Relaxed structures: C28H18N6

Hydrostatic pressure was applied to C28H18N6. The atoms and the lattice relaxed at each pressure.

C28H18N6 (P-1), relaxed in rVV10:
{"group": "P-1", "cell": {"a": 6.88, "b": 8.393, "c": 9.809, "alpha": 76.22, "beta": 74.79, "gamma": 68.44}, "sites": [["C", "2i", 0.0037, 0.1265, 0.6527], ["C", "2i", 0.0179, 0.6957, 0.3872], ["C", "2i", 0.0341, 0.4144, 0.4849], ["C", "2i", 0.0767, 0.9339, 0.2068], ["C", "2i", 0.1186, 0.5822, 0.2806], ["C", "2i", 0.1765, 0.8204, 0.1045], ["C", "2i", 0.1966, 0.6445, 0.1398], ["C", "2i", 0.303, 0.6334, 0.7725], ["C", "2i", 0.3141, 0.2791, 0.8864], ["C", "2i", 0.4013, 0.5629, 0.6346], ["C", "2i", 0.4135, 0.2542, 0.743], ["C", "2i", 0.4503, 0.3818, 0.6251], ["C", "2i", 0.4531, 0.6713, 0.5125], ["C", "2i", 0.4875, 0.0775, 0.7235], ["H", "2i", 0.0673, 0.0695, 0.174], ["H", "2i", 0.0812, 0.0388, 0.5739], ["H", "2i", 0.1454, 0.6189, 0.8187], ["H", "2i", 0.2187, 0.3051, 0.297], ["H", "2i", 0.2379, 0.8719, 0.9953], ["H", "2i", 0.267, 0.5574, 0.0609], ["H", "2i", 0.2873, 0.7709, 0.7557], ["H", "2i", 0.4048, 0.5651, 0.8521], ["H", "2i", 0.4215, 0.8059, 0.5216], ["N", "2i", 0.1216, 0.4135, 0.3411], ["N", "2i", 0.2335, 0.2871, 0.0066], ["N", "2i", 0.4459, 0.0674, 0.2935]]}

C28H18N6 (P-1), at 1.5 GPa, relaxed in rVV10:
{"group": "P-1", "cell": {"a": 6.632, "b": 8.286, "c": 9.584, "alpha": 76.36, "beta": 75.35, "gamma": 68.08}, "sites": [["C", "2i", 0.0064, 0.1191, 0.6471], ["C", "2i", 0.015, 0.7007, 0.3894], ["C", "2i", 0.0333, 0.4143, 0.4821], ["C", "2i", 0.0736, 0.9453, 0.2104], ["C", "2i", 0.1122, 0.5903, 0.2769], ["C", "2i", 0.1721, 0.8342, 0.1027], ["C", "2i", 0.1892, 0.6571, 0.1343], ["C", "2i", 0.31, 0.6347, 0.7781], ["C", "2i", 0.3155, 0.2801, 0.8954], ["C", "2i", 0.4045, 0.5641, 0.6372], ["C", "2i", 0.4111, 0.2538, 0.7488], ["C", "2i", 0.4497, 0.3817, 0.6279], ["C", "2i", 0.4568, 0.6731, 0.5125], ["C", "2i", 0.4831, 0.0754, 0.728], ["H", "2i", 0.066, 0.0821, 0.18], ["H", "2i", 0.0843, 0.0329, 0.5646], ["H", "2i", 0.1481, 0.6199, 0.8277], ["H", "2i", 0.2134, 0.311, 0.2857], ["H", "2i", 0.2346, 0.8886, 0.9923], ["H", "2i", 0.2578, 0.5714, 0.052], ["H", "2i", 0.2932, 0.7739, 0.761], ["H", "2i", 0.4217, 0.5646, 0.8565], ["H", "2i", 0.4284, 0.8087, 0.5217], ["N", "2i", 0.115, 0.419, 0.3342], ["N", "2i", 0.2375, 0.2902, 0.0182], ["N", "2i", 0.4488, 0.07, 0.2933]]}
